Relaxed structures: IrPtAl2

In IrPtAl2, every Al atom was replaced by Si or Ag. Each began in the structure of IrPtAl2, and the atoms and the lattice relaxed within its symmetry.

IrPtAl2 (P4/mmm), relaxed in PBEsol (our DFT code):
{"group": "P4/mmm", "cell": {"a": 2.869, "c": 6.752}, "sites": [["Al", "2g", 0, 0, 0.2387], ["Ir", "1c", 0.5, 0.5, 0], ["Pt", "1d", 0.5, 0.5, 0.5]]}

IrPtAl2 (P4/mmm), relaxed in RPBE (VASP):
{"group": "P4/mmm", "cell": {"a": 2.913, "c": 6.839}, "sites": [["Al", "2g", 0, 0, 0.2383], ["Ir", "1c", 0.5, 0.5, 0], ["Pt", "1d", 0.5, 0.5, 0.5]]}

IrPtSi2 (P4/mmm), unstable to distortion according to a learned potential, relaxed in RPBE (VASP):
{"group": "P4/mmm", "cell": {"a": 2.95, "c": 6.528}, "sites": [["Ir", "1c", 0.5, 0.5, 0], ["Pt", "1d", 0.5, 0.5, 0.5], ["Si", "2g", 0, 0, 0.2441]]}

IrPtAg2 (P4/mmm), spin-polarized, relaxed in RPBE (VASP):
{"group": "P4/mmm", "cell": {"a": 2.761, "c": 8.793}, "sites": [["Ag", "2g", 0, 0, 0.2495], ["Ir", "1c", 0.5, 0.5, 0], ["Pt", "1d", 0.5, 0.5, 0.5]]}

IrPtSi2 (P4/mmm), held on the lattice of IrPtAl2, relaxed in PBEsol (our DFT code):
{"group": "P4/mmm", "cell": {"a": 2.869, "c": 6.753}, "sites": [["Ir", "1c", 0.5, 0.5, 0], ["Pt", "1d", 0.5, 0.5, 0.5], ["Si", "2g", 0, 0, 0.2419]]}

IrPtSi2 (P4/mmm), held on the lattice of IrPtAl2, relaxed in RPBE (VASP):
{"group": "P4/mmm", "cell": {"a": 2.913, "c": 6.838}, "sites": [["Ir", "1c", 0.5, 0.5, 0], ["Pt", "1d", 0.5, 0.5, 0.5], ["Si", "2g", 0, 0, 0.2413]]}
